Relaxed structures: Pd5CaSe

In Pd5CaSe, one Ca atom in 4 was replaced by Al, Zn or In. All runs used one cell of 28 atoms, in which the atoms and the lattice relaxed.

Al substituting for Ca in Pd5CaSe (P4/mmm), 1 in 4, relaxed in PBEsol:
{"group": "I4/mmm", "cell": {"a": 8.053, "c": 14.042}, "sites": [["Al", "2b", 0, 0, 0.5], ["Ca", "2a", 0, 0, 0], ["Ca", "4c", 0, 0.5, 0], ["Pd", "8h", 0.2413, 0.2413, 0.5], ["Pd", "16n", 0, 0.2419, 0.3582], ["Pd", "16n", 0, 0.2516, 0.1453], ["Se", "8f", 0.25, 0.25, 0.25]]}

Zn substituting for Ca in Pd5CaSe (P4/mmm), 1 in 4, relaxed in PBEsol:
{"group": "I4/mmm", "cell": {"a": 8.038, "c": 14.077}, "sites": [["Ca", "2b", 0, 0, 0.5], ["Ca", "4c", 0, 0.5, 0], ["Pd", "8h", 0.242, 0.242, 0], ["Pd", "16n", 0, 0.2431, 0.1425], ["Pd", "16n", 0, 0.2514, 0.3547], ["Se", "8f", 0.25, 0.25, 0.25], ["Zn", "2a", 0, 0, 0]]}

In substituting for Ca in Pd5CaSe (P4/mmm), 1 in 4, relaxed in PBEsol:
{"group": "I4/mmm", "cell": {"a": 8.087, "c": 14.09}, "sites": [["Ca", "2b", 0, 0, 0.5], ["Ca", "4c", 0, 0.5, 0], ["In", "2a", 0, 0, 0], ["Pd", "8h", 0.2463, 0.2463, 0], ["Pd", "16n", 0, 0.2462, 0.144], ["Pd", "16n", 0, 0.2507, 0.3545], ["Se", "8f", 0.25, 0.25, 0.25]]}
